Computed properties of TiCrB4 (Pmmm)

This crystal was built from VB2 (P6/mmm) by replacing 50% of the V by Cr in an ordered pattern, then replacing V by Ti.

The geometry is from r2SCAN (our DFT code, 500 eV cutoff) under symmetry constraints. Single-point runs followed with PBEsol+SOC (VASP). Values from PBEsol (our DFT code) follow a separate relaxation.

Computing times, on virtual CPUs of a shared AMD EPYC server
Method | k-points | One run
r2SCAN (our DFT code) | 13×13×8 | 1.7 min on 1 CPU
PBEsol (our DFT code) | 13×13×8 | 73 s on 1 CPU
PBEsol+SOC (VASP) | 13×13×8 | not given
MVS (VASP) | 13×13×8 | not given
LAK (VASP) | 13×13×8 | not given
RPA@PBEsol (VASP) | n/a | not given
PBEsol+DMFT (w2dynamics) | 16×16×10 | not given
One run is the wall time to compute the 6-atom cell from scratch, at fixed geometry with those k-points, plus any analysis of its bands, orbitals and charges, which differs between methods. The RPA's time for a cell covers about twenty starts of its program, on the primitive cell and several k-meshes, which count as one run. DMFT's k-points and times are for primitive cells, which can have fewer atoms, and one run covers its bands and all the iterations of its loop.

r2SCAN tends to overstate a metal's moments. Bulk TiCrB4 was computed with parallel spins. At its relaxed geometry under PBEsol, the lower of two antiparallel starts ends within 15 meV per magnetic atom, so the true order is left open. That test may not hold for r2SCAN, which finds much larger moments.

The crystal is orthorhombic (Pmmm). Its primitive cell in JSON:
{"lattice_angstrom": [[-3.0042, 0.0, 0.0], [0.0, 0.0, -3.1552], [0.0, -5.1658, 0.0]], "species": ["B", "B", "B", "B", "Cr", "Ti"], "fractional": [[0.0, 0.5, 0.6693], [0.5, 0.5, 0.1636], [0.5, 0.5, 0.8364], [0.0, 0.5, 0.3307], [0.0, 0.0, 0.0], [0.5, 0.0, 0.5]]}

At 0 K, r2SCAN finds no imaginary vibration at the zone centre. The RPA's numerical error is about 5 meV per atom in a crystal with a clear gap and 15 in one without (40 in a magnetic metal), or at times three times that, so it doesn't resolve smaller differences. Its formation energies count from magnetic elements whose own energies can be 0.1 to 0.2 eV per atom off. In RPA@PBEsol (VASP), at the r2SCAN geometry and so with some strain energy, this crystal's formation energy from the elements is −0.686 eV/atom.

Property | Method and value
Formation energy (eV/atom) | r2SCAN gives −0.729, PBEsol gives −0.750
Spin moment per atom (μB) | r2SCAN gives 0.31, PBEsol gives 0.17, PBEsol+SOC gives 0.19
Volume per atom (Å³) | r2SCAN gives 8.16, PBEsol gives 7.90
Bulk modulus (GPa) | PBEsol gives 269

It has no band gap in r2SCAN, and the states at the Fermi level are mainly Cr d and Ti d. The hybrid HSE06 in our DFT code has no result, as its electronic state failed the program's own checks. Dynamical mean-field theory (PBEsol+DMFT in w2dynamics; U = 4.5 eV and J = 0.7 eV on Cr d; U = 3.7 eV and J = 0.57 eV on Ti d) describes the paramagnet at 600 K. Such results depend on U and J. The paramagnet is a metal whose quasiparticles are damped, so its mass enhancement is rough. It has a mass enhancement of 2.2 and unscreened d moments of up to 0.9 μB.

A sample of this composition has been made, with a cell that fits P6/mmm (quoted by Glaser et al., 1954).